Relaxed structures: LiSb3O8

One point defect at a time was put into LiSb3O8: Li vacancy; O vacancy (site 1 of 4); O interstitial. The perfect cell has 48 atoms. Its lattice was held, and the atoms relaxed.

LiSb3O8 (P21/c), relaxed in r2SCAN+D3(BJ):
{"group": "P2_1/c", "cell": {"a": 5.607, "b": 4.699, "c": 10.27, "beta": 96.46}, "sites": [["Li", "2a", 0, 0, 0], ["O", "4e", 0.0138, 0.6915, 0.6756], ["O", "4e", 0.2353, 0.1714, 0.5814], ["O", "4e", 0.2812, 0.7066, 0.4206], ["O", "4e", 0.479, 0.2177, 0.3259], ["Sb", "2d", 0.5, 0, 0.5], ["Sb", "4e", 0.2364, 0.52, 0.2513]]}

A neutral Li vacancy in LiSb3O8 (P21/c), 48-atom cell, relaxed in r2SCAN:
47
Lattice="-5.6232 4.725 0.0009 -5.6232 -4.725 0.0009 4.4614 0 10.2268" pbc="T T T"
Sb -2.812 -2.363 0
Li -5.623 0 0.001
Li 0 0 0
Sb -2.812 2.363 0
O -4.4 -3.148 0.838
O -7.309 0.969 0.817
O -1.692 0.961 0.793
O -4.397 1.558 0.828
O -8.519 -1.34 1.78
O -2.892 -1.336 1.779
O -5.755 -0.894 1.808
O -5.751 3.807 1.793
Sb -1.622 0.092 2.537
Sb -4.612 -2.268 2.6
Sb -7.252 0.099 2.551
Sb -4.581 2.454 2.571
O -3.328 -3.687 3.333
O -3.311 1.029 3.326
O -0.469 1.441 3.275
O -6.084 1.468 3.308
O -4.492 -1.358 4.288
O -7.446 -0.78 4.276
O -1.801 -0.804 4.28
O -4.528 3.332 4.298
Li -0.581 -2.363 5.114
Sb -3.393 0 5.114
Sb 2.231 0 5.113
O -2.257 -3.332 5.93
O -4.984 0.804 5.948
O -2.293 1.358 5.941
O 0.661 0.78 5.953
O -0.701 -1.468 6.921
O -3.474 -1.029 6.903
O -3.457 3.687 6.895
O -6.316 -1.441 6.953
Sb -2.173 2.268 7.628
Sb -2.204 -2.454 7.657
Sb -5.163 -0.092 7.692
Sb 0.467 -0.099 7.677
O -1.034 -3.807 8.435
O -1.03 0.894 8.42
O -3.893 1.336 8.45
O 1.734 1.34 8.449
O -2.388 -1.558 9.4
O -5.093 -0.961 9.435
O 0.524 -0.969 9.412
O -2.385 3.148 9.391

A neutral Li vacancy in LiSb3O8 (P21/c), 48-atom cell, relaxed in PBEsol:
47
Lattice="-5.6431 4.7331 0.0014 -5.6431 -4.7331 0.0014 4.4761 0 10.2769" pbc="T T T"
Sb -2.822 -2.367 0.001
Li -5.643 0 0.001
Li 0 0 0
Sb -2.822 2.367 0.001
O -4.416 -3.159 0.845
O -7.319 0.971 0.815
O -1.681 0.964 0.791
O -4.414 1.554 0.835
O -8.551 -1.338 1.787
O -2.904 -1.332 1.786
O -5.778 -0.887 1.803
O -5.772 3.821 1.787
Sb -4.628 -2.261 2.612
Sb -7.278 0.108 2.567
Sb -1.625 0.103 2.553
Sb -4.598 2.466 2.582
O -3.322 1.035 3.344
O -6.104 1.478 3.34
O -0.47 1.455 3.315
O -3.338 -3.688 3.353
O -4.532 -1.36 4.321
O -7.47 -0.791 4.296
O -1.808 -0.812 4.298
O -4.561 3.338 4.326
Li -0.584 -2.367 5.139
Sb -3.405 0 5.14
Sb 2.238 0 5.138
O -2.25 -3.338 5.953
O -5.002 0.812 5.982
O 0.66 0.791 5.983
O -2.278 1.36 5.959
O -0.706 -1.478 6.94
O -3.488 -1.035 6.936
O -3.472 3.688 6.927
O -6.34 -1.455 6.965
Sb -2.212 -2.466 7.698
Sb -5.185 -0.103 7.727
Sb 0.468 -0.108 7.712
Sb -2.182 2.261 7.668
O -1.038 -3.821 8.493
O -1.032 0.887 8.477
O -3.906 1.332 8.494
O 1.741 1.338 8.493
O -2.396 -1.554 9.445
O -2.394 3.159 9.435
O -5.129 -0.964 9.489
O 0.508 -0.971 9.465

A neutral Li vacancy in LiSb3O8 (P21/c), 48-atom cell, relaxed in r2SCAN+D3(BJ):
47
Lattice="-5.607 4.6991 -0.0004 -5.607 -4.6991 -0.0004 4.4509 0 10.2052" pbc="T T T"
Sb -2.804 -2.35 0
Li -5.607 0 0
Li 0 0 0
Sb -2.804 2.35 0
O -4.387 -3.143 0.835
O -7.281 0.965 0.812
O -1.679 0.957 0.791
O -4.384 1.537 0.825
O -8.497 -1.332 1.774
O -2.887 -1.328 1.775
O -5.737 -0.893 1.795
O -5.734 3.782 1.78
Sb -7.23 0.094 2.545
Sb -1.616 0.088 2.532
Sb -4.599 -2.259 2.593
Sb -4.569 2.436 2.564
O -3.314 -3.667 3.325
O -3.298 1.023 3.318
O -0.468 1.43 3.281
O -6.067 1.455 3.307
O -4.487 -1.351 4.28
O -7.424 -0.791 4.265
O -1.796 -0.813 4.27
O -4.521 3.315 4.289
Li -0.578 -2.35 5.102
Sb -3.382 0 5.102
Sb 2.225 0 5.103
O -2.242 -3.315 5.915
O -4.967 0.813 5.934
O 0.661 0.791 5.939
O -2.276 1.351 5.924
O -0.697 -1.455 6.898
O -6.295 -1.43 6.924
O -3.465 -1.023 6.887
O -3.449 3.667 6.879
Sb -2.194 -2.436 7.641
Sb -2.164 2.259 7.611
Sb -5.148 -0.088 7.673
Sb 0.467 -0.094 7.66
O -1.03 -3.782 8.424
O -1.026 0.893 8.409
O -3.876 1.328 8.43
O 1.734 1.332 8.431
O -2.379 -1.537 9.379
O -5.084 -0.957 9.414
O 0.518 -0.965 9.392
O -2.376 3.143 9.369

A neutral O vacancy (site 1 of 4) in LiSb3O8 (P21/c), 48-atom cell, relaxed in r2SCAN:
47
Lattice="-5.6232 4.725 0.0009 -5.6232 -4.725 0.0009 4.4614 0 10.2268" pbc="T T T"
Li -5.627 0.007 0
Sb -2.799 2.338 0.011
Li -5.655 4.692 0.006
O -4.372 -3.161 0.822
O -7.296 0.964 0.836
O -1.669 0.963 0.816
O -4.392 1.559 0.836
O -8.518 -1.342 1.785
O -2.886 -1.336 1.786
O -5.755 -0.909 1.81
O -5.747 3.812 1.808
Sb -1.621 0.078 2.541
Sb -4.57 -2.262 2.555
Sb -7.243 0.087 2.564
Sb -4.587 2.453 2.577
O -3.317 -3.702 3.333
O -3.308 1.028 3.332
O -6.072 1.448 3.328
O -0.445 1.447 3.276
O -4.523 -1.389 4.297
O -7.456 -0.796 4.318
O -1.807 -0.796 4.287
O -4.549 3.34 4.304
Li -0.69 2.213 4.974
Li -0.628 -2.342 5.101
Sb -3.394 0.011 5.121
Sb 2.177 0.023 5.118
O -2.298 -3.316 5.917
O -5.059 0.716 5.947
O -2.304 1.407 5.946
O 0.588 0.844 5.954
O -0.717 -1.489 6.925
O -3.51 -1.047 6.902
O -3.513 3.748 6.88
Sb -1.88 2.492 7.619
Sb -2.216 -2.47 7.657
Sb 0.453 -0.118 7.691
Sb -5.041 0.03 7.768
O -1.064 -3.881 8.397
O -1.014 0.892 8.432
O 1.742 1.329 8.456
O -3.839 1.379 8.461
O -2.395 -1.566 9.396
O -5.135 -1.026 9.386
O 0.525 -0.986 9.422
O -2.367 3.185 9.442
Sb -3.935 2.363 10.213

A neutral O vacancy (site 1 of 4) in LiSb3O8 (P21/c), 48-atom cell, relaxed in PBEsol:
47
Lattice="-5.6431 4.7331 0.0014 -5.6431 -4.7331 0.0014 4.4761 0 10.2769" pbc="T T T"
Li -5.641 0 0.004
Sb -2.807 2.342 0.009
Sb -8.419 2.381 0.002
Li -5.672 4.699 0.002
O -4.382 -3.173 0.829
O -7.303 0.969 0.84
O -1.654 0.971 0.817
O -4.408 1.559 0.836
O -8.554 -1.335 1.787
O -2.904 -1.325 1.796
O -5.782 -0.91 1.803
O -5.772 3.823 1.8
Sb -4.59 -2.26 2.568
Sb -7.269 0.093 2.582
Sb -1.625 0.087 2.556
Sb -4.604 2.465 2.585
O -3.317 1.036 3.345
O -0.443 1.452 3.31
O -3.328 -3.701 3.353
O -6.086 1.451 3.361
O -4.564 -1.39 4.324
O -7.489 -0.805 4.341
O -1.816 -0.812 4.299
O -4.587 3.348 4.328
Li -0.702 2.216 5.006
Li -0.634 -2.343 5.122
Sb -3.408 0.007 5.138
Sb 2.176 0.025 5.144
O -2.293 -3.323 5.939
O -5.086 0.716 5.976
O 0.582 0.861 5.987
O -2.307 1.401 5.968
O -0.723 -1.499 6.942
O -3.53 -1.06 6.93
O -3.538 3.749 6.91
Sb -2.222 -2.485 7.696
Sb 0.45 -0.124 7.726
Sb -1.907 2.478 7.675
Sb -5.03 0.046 7.808
O -1.057 -3.904 8.442
O -1.014 0.882 8.497
O 1.757 1.318 8.504
O -3.812 1.395 8.503
O -2.402 -1.559 9.437
O -5.172 -1.036 9.417
O 0.508 -0.999 9.47
O -2.373 3.209 9.507

A neutral O vacancy (site 1 of 4) in LiSb3O8 (P21/c), 48-atom cell, relaxed in r2SCAN+D3(BJ):
47
Lattice="-5.607 4.6991 -0.0004 -5.607 -4.6991 -0.0004 4.4509 0 10.2052" pbc="T T T"
Li -0.027 -0.024 0.011
Sb -2.792 2.327 0.012
O -4.361 -3.159 0.818
O -7.268 0.959 0.83
O -1.657 0.96 0.814
O -4.377 1.536 0.836
O -8.494 -1.335 1.782
O -2.878 -1.331 1.776
O -5.735 -0.907 1.797
O -5.729 3.787 1.796
Sb -4.554 -2.254 2.546
Sb -1.616 0.072 2.535
Sb -7.219 0.082 2.556
Sb -4.574 2.435 2.571
O -3.302 -3.683 3.325
O -3.295 1.024 3.326
O -6.055 1.437 3.326
O -0.442 1.435 3.275
O -4.513 -1.381 4.286
O -7.43 -0.803 4.309
O -1.801 -0.802 4.28
O -4.539 3.321 4.296
Li -0.676 2.214 4.963
Li -0.621 -2.333 5.093
Sb -3.382 0.013 5.111
Sb 2.175 0.022 5.107
O -2.28 -3.301 5.904
O -5.043 0.725 5.928
O 0.593 0.85 5.943
O -2.283 1.407 5.931
O -0.713 -1.473 6.902
O -3.504 -1.044 6.882
O -3.496 3.723 6.867
Sb -2.208 -2.449 7.64
Sb -1.871 2.491 7.598
Sb 0.453 -0.112 7.676
Sb -5.048 0.016 7.742
O -1.066 -3.851 8.391
O -1.012 0.898 8.415
O 1.738 1.323 8.439
O -3.835 1.362 8.433
O -2.388 -1.542 9.374
O -5.125 -1.018 9.375
O 0.517 -0.981 9.403
O -2.363 3.176 9.414
Li -1.162 0.008 10.203
Sb -3.926 2.34 10.179
